Relaxed structures: PtSn

In PtSn, a fraction x of the Pt atoms was replaced by Ni. Every composition used one cell of 16 atoms with 8 of these sites, and the atoms and the lattice relaxed.

NiPt7Sn8 (P-3m1), relaxed in PBEsol:
{"group": "P-3m1", "cell": {"a": 8.198, "c": 5.405}, "sites": [["Ni", "1a", 0, 0, 0], ["Pt", "1b", 0, 0, 0.5], ["Pt", "3e", 0, 0.5, 0], ["Pt", "3f", 0, 0.5, 0.5], ["Sn", "2d", "1/3", "2/3", 0.2549], ["Sn", "6i", 0.1627, 0.3255, 0.7579]]}

Ni5Pt3Sn8 (C2/m), relaxed in PBEsol:
{"group": "C2/m", "cell": {"a": 13.902, "b": 8.044, "c": 5.175, "beta": 90.18}, "sites": [["Ni", "2a", 0, 0, 0], ["Ni", "2c", 0, 0, 0.5], ["Ni", "2d", 0, 0.5, 0.5], ["Ni", "4e", 0.25, 0.25, 0], ["Pt", "2b", 0, 0.5, 0], ["Pt", "4f", 0.25, 0.25, 0.5], ["Sn", "4i", 0.1627, 0, 0.7697], ["Sn", "4i", 0.1681, 0.5, 0.7597], ["Sn", "8j", 0.0799, 0.2421, 0.2554]]}

Ni7PtSn8 (P-3m1), relaxed in PBEsol:
{"group": "P-3m1", "cell": {"a": 7.911, "c": 5.08}, "sites": [["Ni", "1a", 0, 0, 0], ["Ni", "3e", 0, 0.5, 0], ["Ni", "3f", 0, 0.5, 0.5], ["Pt", "1b", 0, 0, 0.5], ["Sn", "2d", "1/3", "2/3", 0.2555], ["Sn", "6i", 0.1716, 0.3432, 0.7578]]}

NiSn (P63/mmc), relaxed in r2SCAN:
{"group": "P6_3/mmc", "cell": {"a": 3.945, "c": 5.046}, "sites": [["Ni", "2a", 0, 0, 0], ["Sn", "2d", "1/3", "2/3", 0.75]]}

NiSn (P63/mmc), relaxed in PBEsol:
{"group": "P6_3/mmc", "cell": {"a": 3.929, "c": 5.015}, "sites": [["Ni", "2a", 0, 0, 0], ["Sn", "2d", "1/3", "2/3", 0.75]]}
